Relaxed structures: Pb7Bi2

Biaxial strain was applied to Pb7Bi2 in the (0001) plane. Positive strain is tensile. Indices refer to the conventional cell of the ordered crystal (P-31m). On the cubic axes of the simpler crystal in which Pb and Bi aren't told apart, (0001) is of the type {111}. The atoms and the rest of the lattice relaxed, so that the only stress is the imposed one.

Pb7Bi2 (P-31m), relaxed in PBEsol (our DFT code) (doubtful: the k-mesh, or the interpolation on it, may be too coarse):
{"group": "P-31m", "cell": {"a": 6.121, "c": 8.381}, "sites": [["Bi", "2c", "1/3", "2/3", 0], ["Pb", "1a", 0, 0, 0], ["Pb", "6k", 0, 0.333, 0.3313]]}

Pb7Bi2 (P-31m), relaxed in r2SCAN+SOC (our DFT code) (doubtful: the k-mesh, or the interpolation on it, may be too coarse):
{"group": "P-31m", "cell": {"a": 6.211, "c": 8.516}, "sites": [["Bi", "2c", "1/3", "2/3", 0], ["Pb", "1a", 0, 0, 0], ["Pb", "6k", 0, 0.3314, 0.3332]]}

Pb7Bi2 (P-31m), relaxed in HSE06 (our DFT code) (doubtful: the k-mesh, or the interpolation on it, may be too coarse):
{"group": "P-31m", "cell": {"a": 6.186, "c": 8.455}, "sites": [["Bi", "2c", "1/3", "2/3", 0], ["Pb", "1a", 0, 0, 0], ["Pb", "6k", 0, 0.3334, 0.3296]]}

Pb7Bi2 (P-31m), relaxed in LDA (CP2K) (doubtful: the k-mesh, or the interpolation on it, may be too coarse):
{"group": "P-31m", "cell": {"a": 6.039, "c": 8.265}, "sites": [["Bi", "2c", "1/3", "2/3", 0], ["Pb", "1a", 0, 0, 0], ["Pb", "6k", 0, 0.3321, 0.3336]]}

Pb7Bi2 (P-31m), -0.8% biaxial strain in the (0001) plane, relaxed in r2SCAN (our DFT code) (doubtful: the k-mesh, or the interpolation on it, may be too coarse):
{"group": "P-31m", "cell": {"a": 6.157, "c": 8.526}, "sites": [["Bi", "2c", "1/3", "2/3", 0], ["Pb", "1a", 0, 0, 0], ["Pb", "6k", 0, 0.333, 0.3302]]}

Pb7Bi2 (P-31m), -0.8% biaxial strain in the (0001) plane, relaxed in PBEsol (our DFT code) (doubtful: the k-mesh, or the interpolation on it, may be too coarse):
{"group": "P-31m", "cell": {"a": 6.072, "c": 8.44}, "sites": [["Bi", "2c", "1/3", "2/3", 0], ["Pb", "1a", 0, 0, 0], ["Pb", "6k", 0, 0.3331, 0.3318]]}

Pb7Bi2 (P-31m), -0.8% biaxial strain in the (0001) plane, relaxed in r2SCAN+SOC (our DFT code) (doubtful: the k-mesh, or the interpolation on it, may be too coarse):
{"group": "P-31m", "cell": {"a": 6.16, "c": 8.589}, "sites": [["Bi", "2c", "1/3", "2/3", 0], ["Pb", "1a", 0, 0, 0], ["Pb", "6k", 0, 0.3316, 0.3332]]}

Pb7Bi2 (P-31m), -0.8% biaxial strain in the (0001) plane, relaxed in HSE06 (our DFT code) (doubtful: the k-mesh, or the interpolation on it, may be too coarse):
{"group": "P-31m", "cell": {"a": 6.136, "c": 8.501}, "sites": [["Bi", "2c", "1/3", "2/3", 0], ["Pb", "1a", 0, 0, 0], ["Pb", "6k", 0, 0.3333, 0.33]]}

Pb7Bi2 (P-31m), -0.8% biaxial strain in the (0001) plane, relaxed in LDA (CP2K) (doubtful: the k-mesh, or the interpolation on it, may be too coarse):
{"group": "P-31m", "cell": {"a": 5.992, "c": 8.337}, "sites": [["Bi", "2c", "1/3", "2/3", 0], ["Pb", "1a", 0, 0, 0], ["Pb", "6k", 0, 0.3324, 0.3342]]}

Pb7Bi2 (P-31m), -1.6% biaxial strain in the (0001) plane, relaxed in r2SCAN (our DFT code) (doubtful: the k-mesh, or the interpolation on it, may be too coarse):
{"group": "P-31m", "cell": {"a": 6.107, "c": 8.598}, "sites": [["Bi", "2c", "1/3", "2/3", 0], ["Pb", "1a", 0, 0, 0], ["Pb", "6k", 0, 0.3331, 0.3314]]}

Pb7Bi2 (P-31m), -1.6% biaxial strain in the (0001) plane, relaxed in PBEsol (our DFT code) (doubtful: the k-mesh, or the interpolation on it, may be too coarse):
{"group": "P-31m", "cell": {"a": 6.023, "c": 8.511}, "sites": [["Bi", "2c", "1/3", "2/3", 0], ["Pb", "1a", 0, 0, 0], ["Pb", "6k", 0, 0.3331, 0.3326]]}

Pb7Bi2 (P-31m), -1.6% biaxial strain in the (0001) plane, relaxed in r2SCAN+SOC (our DFT code) (doubtful: the k-mesh, or the interpolation on it, may be too coarse):
{"group": "P-31m", "cell": {"a": 6.111, "c": 8.69}, "sites": [["Bi", "2c", "1/3", "2/3", 0], ["Pb", "1a", 0, 0, 0], ["Pb", "6k", 0, 0.3315, 0.3337]]}

Pb7Bi2 (P-31m), -1.6% biaxial strain in the (0001) plane, relaxed in HSE06 (our DFT code) (doubtful: the k-mesh, or the interpolation on it, may be too coarse):
{"group": "P-31m", "cell": {"a": 6.087, "c": 8.568}, "sites": [["Bi", "2c", "1/3", "2/3", 0], ["Pb", "1a", 0, 0, 0], ["Pb", "6k", 0, 0.3335, 0.331]]}

Pb7Bi2 (P-31m), -1.6% biaxial strain in the (0001) plane, relaxed in LDA (CP2K) (doubtful: the k-mesh, or the interpolation on it, may be too coarse):
{"group": "P-31m", "cell": {"a": 5.943, "c": 8.403}, "sites": [["Bi", "2c", "1/3", "2/3", 0], ["Pb", "1a", 0, 0, 0], ["Pb", "6k", 0, 0.3323, 0.3348]]}

Pb7Bi2 (P-31m), -2.4% biaxial strain in the (0001) plane, relaxed in r2SCAN (our DFT code) (doubtful: the k-mesh, or the interpolation on it, may be too coarse):
{"group": "P-31m", "cell": {"a": 6.057, "c": 8.673}, "sites": [["Bi", "2c", "1/3", "2/3", 0], ["Pb", "1a", 0, 0, 0], ["Pb", "6k", 0, 0.3327, 0.3327]]}

Pb7Bi2 (P-31m), -2.4% biaxial strain in the (0001) plane, relaxed in PBEsol (our DFT code) (doubtful: the k-mesh, or the interpolation on it, may be too coarse):
{"group": "P-31m", "cell": {"a": 5.974, "c": 8.573}, "sites": [["Bi", "2c", "1/3", "2/3", 0], ["Pb", "1a", 0, 0, 0], ["Pb", "6k", 0, 0.3327, 0.3332]]}

Pb7Bi2 (P-31m), -2.4% biaxial strain in the (0001) plane, relaxed in r2SCAN+SOC (our DFT code) (doubtful: the k-mesh, or the interpolation on it, may be too coarse):
{"group": "P-31m", "cell": {"a": 6.061, "c": 8.92}, "sites": [["Bi", "2c", "1/3", "2/3", 0], ["Pb", "1a", 0, 0, 0], ["Pb", "6k", 0, 0.3317, 0.3355]]}

Pb7Bi2 (P-31m), -2.4% biaxial strain in the (0001) plane, relaxed in HSE06 (our DFT code) (doubtful: the k-mesh, or the interpolation on it, may be too coarse):
{"group": "P-31m", "cell": {"a": 6.037, "c": 8.637}, "sites": [["Bi", "2c", "1/3", "2/3", 0], ["Pb", "1a", 0, 0, 0], ["Pb", "6k", 0, 0.3331, 0.3323]]}

Pb7Bi2 (P-31m), -2.4% biaxial strain in the (0001) plane, relaxed in LDA (CP2K) (doubtful: the k-mesh, or the interpolation on it, may be too coarse):
{"group": "P-31m", "cell": {"a": 5.895, "c": 8.462}, "sites": [["Bi", "2c", "1/3", "2/3", 0], ["Pb", "1a", 0, 0, 0], ["Pb", "6k", 0, 0.332, 0.3351]]}

Pb7Bi2 (P-31m), -2.4% biaxial strain in the (0001) plane, other dimensions held, relaxed in r2SCAN (our DFT code) (doubtful: the k-mesh, or the interpolation on it, may be too coarse):
{"group": "P-31m", "cell": {"a": 6.057, "c": 8.47}, "sites": [["Bi", "2c", "1/3", "2/3", 0], ["Pb", "1a", 0, 0, 0], ["Pb", "6k", 0, 0.333, 0.3321]]}

Pb7Bi2 (P-31m), -2.4% biaxial strain in the (0001) plane, other dimensions held, relaxed in PBEsol (our DFT code) (doubtful: the k-mesh, or the interpolation on it, may be too coarse):
{"group": "P-31m", "cell": {"a": 5.974, "c": 8.381}, "sites": [["Bi", "2c", "1/3", "2/3", 0], ["Pb", "1a", 0, 0, 0], ["Pb", "6k", 0, 0.333, 0.3331]]}

Pb7Bi2 (P-31m), -2.4% biaxial strain in the (0001) plane, other dimensions held, relaxed in r2SCAN+SOC (our DFT code) (doubtful: the k-mesh, or the interpolation on it, may be too coarse):
{"group": "P-31m", "cell": {"a": 6.061, "c": 8.516}, "sites": [["Bi", "2c", "1/3", "2/3", 0], ["Pb", "1a", 0, 0, 0], ["Pb", "6k", 0, 0.3318, 0.3335]]}

Pb7Bi2 (P-31m), -2.4% biaxial strain in the (0001) plane, other dimensions held, relaxed in HSE06 (our DFT code) (doubtful: the k-mesh, or the interpolation on it, may be too coarse):
{"group": "P-31m", "cell": {"a": 6.037, "c": 8.455}, "sites": [["Bi", "2c", "1/3", "2/3", 0], ["Pb", "1a", 0, 0, 0], ["Pb", "6k", 0, 0.3333, 0.3317]]}

Pb7Bi2 (P-31m), -2.4% biaxial strain in the (0001) plane, other dimensions held, relaxed in LDA (CP2K) (doubtful: the k-mesh, or the interpolation on it, may be too coarse):
{"group": "P-31m", "cell": {"a": 5.895, "c": 8.265}, "sites": [["Bi", "2c", "1/3", "2/3", 0], ["Pb", "1a", 0, 0, 0], ["Pb", "6k", 0, 0.3324, 0.335]]}
